Relaxed structures: ScPt3

A uniaxial stress strained ScPt3 along [001]. Positive strain is tensile. The atoms and the rest of the lattice relaxed, so that the only stress is the imposed one.

ScPt3 (Pm-3m), relaxed in LDA (VASP):
{"group": "Pm-3m", "cell": {"a": 3.931}, "sites": [["Pt", "3c", 0, 0.5, 0.5], ["Sc", "1a", 0, 0, 0]]}

ScPt3 (Pm-3m), +1.5% uniaxial strain along [001], relaxed in PBEsol (our DFT code):
{"group": "P4/mmm", "cell": {"a": 3.933, "c": 4.012}, "sites": [["Pt", "1c", 0.5, 0.5, 0], ["Pt", "2e", 0, 0.5, 0.5], ["Sc", "1a", 0, 0, 0]]}

ScPt3 (Pm-3m), +3% uniaxial strain along [001], relaxed in PBEsol (our DFT code):
{"group": "P4/mmm", "cell": {"a": 3.915, "c": 4.071}, "sites": [["Pt", "1c", 0.5, 0.5, 0], ["Pt", "2e", 0, 0.5, 0.5], ["Sc", "1a", 0, 0, 0]]}

ScPt3 (Pm-3m), +4.5% uniaxial strain along [001], relaxed in PBEsol (our DFT code):
{"group": "P4/mmm", "cell": {"a": 3.899, "c": 4.13}, "sites": [["Pt", "1c", 0.5, 0.5, 0], ["Pt", "2e", 0, 0.5, 0.5], ["Sc", "1a", 0, 0, 0]]}

ScPt3 (Pm-3m), +4.5% uniaxial strain along [001], relaxed in LDA (VASP):
{"group": "P4/mmm", "cell": {"a": 3.877, "c": 4.108}, "sites": [["Pt", "1c", 0.5, 0.5, 0], ["Pt", "2e", 0, 0.5, 0.5], ["Sc", "1a", 0, 0, 0]]}

ScPt3 (Pm-3m), +4.5% uniaxial strain along [001], relaxed in r2SCAN (our DFT code):
{"group": "P4/mmm", "cell": {"a": 3.924, "c": 4.157}, "sites": [["Pt", "1c", 0.5, 0.5, 0], ["Pt", "2e", 0, 0.5, 0.5], ["Sc", "1a", 0, 0, 0]]}

ScPt3 (Pm-3m), +4.5% uniaxial strain along [001], other dimensions held, relaxed in PBEsol (our DFT code):
{"group": "P4/mmm", "cell": {"a": 3.953, "c": 4.13}, "sites": [["Pt", "1c", 0.5, 0.5, 0], ["Pt", "2e", 0, 0.5, 0.5], ["Sc", "1a", 0, 0, 0]]}
